SnSiGe2S4Se4 (C2/m)

This crystal was derived from SnGeS2Se2 (P-3m1; itself made from SnSe2 by substitution) by replacing 50% of the Sn by Si in an ordered pattern.

The geometry is from rVV10 (our DFT code, 420 eV cutoff) under symmetry constraints. Single-point runs followed with MGGAC (VASP). Values from r2SCAN+D3(BJ) (our DFT code) follow a separate relaxation.

Computing times, on virtual CPUs of a shared AMD EPYC server
Method | k-points | One run
rVV10 (our DFT code) | 8×8×8 | 2.1 min on 2 CPUs
r2SCAN+D3(BJ) (our DFT code) | 8×8×8 | 1.7 min on 2 CPUs
MGGAC (VASP) | 8×8×8 | not given
One run is the wall time to compute the 12-atom cell from scratch, at fixed geometry with those k-points, plus any analysis of its bands, orbitals and charges, which differs between methods.

The formation energy's elemental references include the S8 molecule. MGGAC is a meta-GGA whose exchange comes from a model hole and depends on the kinetic energy density alone. The density of states is a broadened average over interpolated bands, and can be 20% or more from the value at the Fermi level itself. The geometry comes from the rVV10 functional, which tends to make lattice constants too large, by up to about 3%.

data_SnSiGe2S4Se4
_symmetry_space_group_name_H-M 'C2/m'
_symmetry_Int_Tables_number 12
_cell_length_a 24.842
_cell_length_b 3.599
_cell_length_c 6.267
_cell_angle_alpha 90
_cell_angle_beta 104.09
_cell_angle_gamma 90
loop_
_atom_site_label
_atom_site_fract_x
_atom_site_fract_y
_atom_site_fract_z
S1 0.5569 0 0.1997
S2 0.0587 0 0.7547
Ge1 0.2502 0 0.2495
Se1 0.1851 0 0.5194
Se2 0.6854 0 0.02
Si1 0 0 0
Sn1 0 0.5 0.5

Property | Method and value
Band gap (eV) | rVV10 gives 0.00, MGGAC gives 0.39
Formation energy (eV/atom) | rVV10 gives −0.277, r2SCAN+D3(BJ) gives −0.381
Volume per atom (Å³) | rVV10 gives 22.64, r2SCAN+D3(BJ) gives 21.80
Bulk modulus (GPa) | r2SCAN+D3(BJ) gives 39
Density of states within 0.4 eV of E_F (states/eV per atom) | rVV10 gives 0.23
Shear modulus (GPa) | r2SCAN+D3(BJ) gives 24

It has no band gap in rVV10, and the states at the Fermi level are mainly Se p.

At 0 K, rVV10 finds no imaginary vibration at the zone centre. Its rVV10 energy of mixing from SnGeS2Se2 and SiGeS2Se2 in the P-3m1 structure is +8 meV/atom.